Relaxed structures: Hf2S3Se

One point defect at a time was put into a sheet of Hf2S3Se: S vacancy (site 3 of 6); Hf vacancy (next to 3 S and 3 Se); Se vacancy (site 2 of 2). The perfect cell has 36 atoms. Its lattice was held, and the atoms relaxed.

A sheet of Hf2S3Se, relaxed in r2SCAN:
36
Lattice="12.738 0 0 0 11.0433 0 0 0 16.0646" pbc="T T F"
S 2.144 0 6.525
S 8.473 0 6.548
S 11.675 1.841 6.482
S 2.144 3.681 6.525
S 8.473 3.681 6.548
S 11.675 5.522 6.482
S 2.144 7.362 6.525
S 8.473 7.362 6.548
S 11.675 9.203 6.482
S 5.309 1.841 6.591
S 5.309 5.522 6.591
S 5.309 9.203 6.591
Hf 12.734 0 7.905
Hf 9.582 1.841 7.927
Hf 12.734 3.681 7.905
Hf 9.582 5.522 7.927
Hf 12.734 7.362 7.905
Hf 9.582 9.203 7.927
Hf 6.372 0 7.978
Hf 3.154 1.841 7.957
Hf 6.372 3.681 7.978
Hf 3.154 5.522 7.957
Hf 6.372 7.362 7.978
Hf 3.154 9.203 7.957
S 10.643 0 9.34
S 1.017 1.841 9.34
S 10.643 3.681 9.34
S 1.017 5.522 9.34
S 10.643 7.362 9.34
S 1.017 9.203 9.34
Se 4.215 0 9.576
Se 7.478 1.841 9.575
Se 4.215 3.681 9.576
Se 7.478 5.522 9.575
Se 4.215 7.362 9.576
Se 7.478 9.203 9.575

A sheet of Hf2S3Se, relaxed in PBEsol:
36
Lattice="12.5462 0 0 0 10.8834 0 0 0 16.0646" pbc="T T F"
S 2.111 0 6.516
S 8.347 0 6.528
S 11.503 1.814 6.474
S 2.111 3.628 6.516
S 8.347 3.628 6.528
S 11.503 5.442 6.474
S 2.111 7.256 6.516
S 8.347 7.256 6.528
S 11.503 9.07 6.474
S 5.227 1.814 6.57
S 5.227 5.442 6.57
S 5.227 9.07 6.57
Hf 12.542 0 7.914
Hf 9.437 1.814 7.925
Hf 12.542 3.628 7.914
Hf 9.437 5.442 7.925
Hf 12.542 7.256 7.914
Hf 9.437 9.07 7.925
Hf 6.277 0 7.967
Hf 3.109 1.814 7.957
Hf 6.277 3.628 7.967
Hf 3.109 5.442 7.957
Hf 6.277 7.256 7.967
Hf 3.109 9.07 7.957
S 10.475 0 9.358
S 1.003 1.814 9.362
S 10.475 3.628 9.358
S 1.003 5.442 9.362
S 10.475 7.256 9.358
S 1.003 9.07 9.362
Se 4.158 0 9.59
Se 7.362 1.814 9.585
Se 4.158 3.628 9.59
Se 7.362 5.442 9.585
Se 4.158 7.256 9.59
Se 7.362 9.07 9.585

A neutral S vacancy (site 3 of 6) in a sheet of Hf2S3Se, 36-atom cell, relaxed in r2SCAN:
35
Lattice="12.738 0 0 0 11.0433 0 0 0 16.0646" pbc="T T F"
S 11.713 5.522 6.435
S 8.423 0 6.51
S 11.679 1.779 6.493
S 2.193 3.623 6.544
S 8.478 3.697 6.451
S 5.312 5.522 6.521
S 8.478 7.347 6.451
S 2.193 7.42 6.544
S 11.679 9.264 6.493
S 5.221 1.839 6.619
S 5.221 9.204 6.619
Hf 9.493 1.888 7.872
Hf 6.435 3.723 7.911
Hf 12.735 3.676 7.88
Hf 3.16 5.522 7.893
Hf 9.625 5.522 7.896
Hf 6.435 7.32 7.911
Hf 12.735 7.367 7.88
Hf 9.493 9.156 7.872
Hf 6.368 0 7.975
Hf 12.417 0 8.089
Hf 3.315 2.078 8.193
Hf 3.315 8.965 8.193
S 1.054 1.765 9.256
S 10.641 3.679 9.308
S 1.023 5.522 9.316
S 10.641 7.364 9.308
S 1.054 9.278 9.256
S 10.487 0 9.429
Se 7.499 5.522 9.544
Se 4.17 0 9.57
Se 7.476 1.859 9.562
Se 7.476 9.184 9.562
Se 4.303 3.802 9.685
Se 4.303 7.241 9.685

A neutral S vacancy (site 3 of 6) in a sheet of Hf2S3Se, 36-atom cell, relaxed in PBEsol:
35
Lattice="12.5462 0 0 0 10.8834 0 0 0 16.0646" pbc="T T F"
S 8.357 3.642 6.422
S 11.544 5.442 6.435
S 8.357 7.241 6.422
S 8.294 0 6.489
S 11.512 1.751 6.492
S 2.158 3.561 6.539
S 5.229 5.442 6.487
S 2.158 7.323 6.539
S 11.512 9.133 6.492
S 5.131 1.809 6.596
S 5.131 9.074 6.596
Hf 9.349 1.861 7.868
Hf 12.541 3.618 7.902
Hf 6.34 3.67 7.886
Hf 3.11 5.442 7.88
Hf 9.481 5.442 7.885
Hf 6.34 7.214 7.886
Hf 12.541 7.265 7.902
Hf 9.349 9.023 7.868
Hf 6.274 0 7.967
Hf 12.231 0 8.104
Hf 3.265 2.038 8.195
Hf 3.265 8.845 8.195
S 1.038 1.743 9.297
S 10.467 3.629 9.329
S 1.019 5.442 9.338
S 10.467 7.254 9.329
S 1.038 9.141 9.297
S 10.311 0 9.444
Se 7.372 5.442 9.544
Se 4.123 0 9.6
Se 7.363 1.835 9.568
Se 7.363 9.048 9.568
Se 4.254 3.757 9.683
Se 4.254 7.126 9.683

A neutral Hf vacancy (next to 3 S and 3 Se) in a sheet of Hf2S3Se, 36-atom cell, spin-polarized, relaxed in r2SCAN:
35
Lattice="12.738 0 0 0 11.0433 0 0 0 16.0646" pbc="T T F"
S 2.073 3.696 6.419
S 5.298 5.522 6.447
S 2.073 7.348 6.419
S 2.031 0 6.45
S 5.288 1.812 6.54
S 8.537 3.667 6.549
S 11.708 5.522 6.469
S 8.537 7.376 6.549
S 5.288 9.232 6.54
S 11.588 1.816 6.591
S 11.588 9.228 6.591
S 8.267 0 7.096
Hf 6.295 3.616 7.723
Hf 6.295 7.428 7.723
Hf 3.18 1.846 7.763
Hf 3.119 5.522 7.817
Hf 3.18 9.197 7.763
Hf 12.729 3.65 7.916
Hf 9.659 5.522 7.89
Hf 12.729 7.393 7.916
Hf 12.724 0 8.003
Hf 9.526 1.813 8.093
Hf 9.526 9.23 8.093
S 1.097 1.852 9.327
S 1.074 5.522 9.309
S 1.097 9.191 9.327
Se 4.262 0 9.393
Se 4.199 3.695 9.436
S 10.722 3.758 9.399
Se 4.199 7.348 9.436
S 10.722 7.285 9.399
S 10.664 0 9.511
Se 7.584 5.522 9.708
Se 7.581 2.738 9.827
Se 7.581 8.305 9.827

A neutral Hf vacancy (next to 3 S and 3 Se) in a sheet of Hf2S3Se, 36-atom cell, spin-polarized, relaxed in PBEsol:
35
Lattice="12.5462 0 0 0 10.8834 0 0 0 16.0646" pbc="T T F"
S 1.981 0 6.442
S 2.034 3.642 6.408
S 5.209 5.442 6.413
S 2.034 7.241 6.408
S 5.221 1.769 6.521
S 8.423 3.609 6.531
S 11.534 5.442 6.469
S 8.423 7.274 6.531
S 5.221 9.114 6.521
S 11.409 1.787 6.591
S 11.409 9.097 6.591
S 8.087 0 7.117
Hf 6.21 3.574 7.709
Hf 6.21 7.31 7.709
Hf 3.131 1.812 7.767
Hf 3.071 5.442 7.807
Hf 3.131 9.071 7.767
Hf 12.536 3.597 7.927
Hf 9.508 5.442 7.899
Hf 12.536 7.286 7.927
Hf 12.531 0 8.022
Hf 9.376 1.789 8.101
Hf 9.376 9.094 8.101
Se 4.272 0 9.328
S 1.066 5.442 9.33
S 1.092 1.83 9.353
Se 4.147 3.641 9.443
S 10.552 3.708 9.424
Se 4.147 7.242 9.443
S 10.552 7.175 9.424
S 1.092 9.054 9.353
S 10.497 0 9.53
Se 7.445 5.442 9.704
Se 7.457 2.702 9.825
Se 7.457 8.182 9.825

A neutral Se vacancy (site 2 of 2) in a sheet of Hf2S3Se, 36-atom cell, relaxed in r2SCAN:
35
Lattice="12.738 0 0 0 11.0433 0 0 0 16.0646" pbc="T T F"
S 2.053 3.797 6.421
S 2.053 7.246 6.421
S 2.198 0 6.539
S 8.642 0 6.457
S 11.68 1.86 6.5
S 11.647 5.522 6.523
S 11.68 9.184 6.5
S 5.278 1.769 6.648
S 8.489 3.677 6.579
S 5.29 5.522 6.61
S 8.489 7.366 6.579
S 5.278 9.275 6.648
Hf 3.009 2.064 7.728
Hf 3.009 8.979 7.728
Hf 6.681 0 7.771
Hf 12.735 0 7.92
Hf 9.672 1.883 7.991
Hf 6.376 3.677 7.983
Hf 12.674 3.728 7.985
Hf 3.141 5.522 8.03
Hf 9.54 5.522 7.971
Hf 12.674 7.316 7.985
Hf 6.376 7.366 7.983
Hf 9.672 9.16 7.991
S 1.111 1.834 9.314
S 1.111 9.209 9.314
S 10.695 0 9.393
S 10.635 3.691 9.445
S 1.013 5.522 9.426
S 10.635 7.352 9.445
Se 7.437 1.771 9.548
Se 4.167 3.59 9.545
Se 4.167 7.453 9.545
Se 7.437 9.272 9.548
Se 7.427 5.522 9.61

A neutral Se vacancy (site 2 of 2) in a sheet of Hf2S3Se, 36-atom cell, relaxed in PBEsol:
35
Lattice="12.5462 0 0 0 10.8834 0 0 0 16.0646" pbc="T T F"
S 8.526 0 6.441
S 2.011 3.752 6.42
S 2.011 7.132 6.42
S 2.154 0 6.513
S 11.505 1.834 6.495
S 11.483 5.442 6.517
S 11.505 9.049 6.495
S 5.197 1.743 6.616
S 8.37 3.626 6.556
S 5.2 5.442 6.586
S 8.37 7.257 6.556
S 5.197 9.14 6.616
Hf 2.962 2.028 7.729
Hf 2.962 8.856 7.729
Hf 6.581 0 7.763
Hf 12.545 0 7.925
Hf 9.526 1.854 7.994
Hf 6.287 3.619 7.958
Hf 12.479 3.675 8.003
Hf 3.103 5.442 8.039
Hf 9.396 5.442 7.974
Hf 12.479 7.209 8.003
Hf 6.287 7.264 7.958
Hf 9.526 9.029 7.994
S 1.104 1.806 9.339
S 1.104 9.077 9.339
S 10.533 0 9.415
S 10.465 3.636 9.471
S 1 5.442 9.453
S 10.465 7.247 9.471
Se 7.317 1.746 9.556
Se 4.11 3.534 9.554
Se 7.31 5.442 9.613
Se 4.11 7.35 9.554
Se 7.317 9.138 9.556
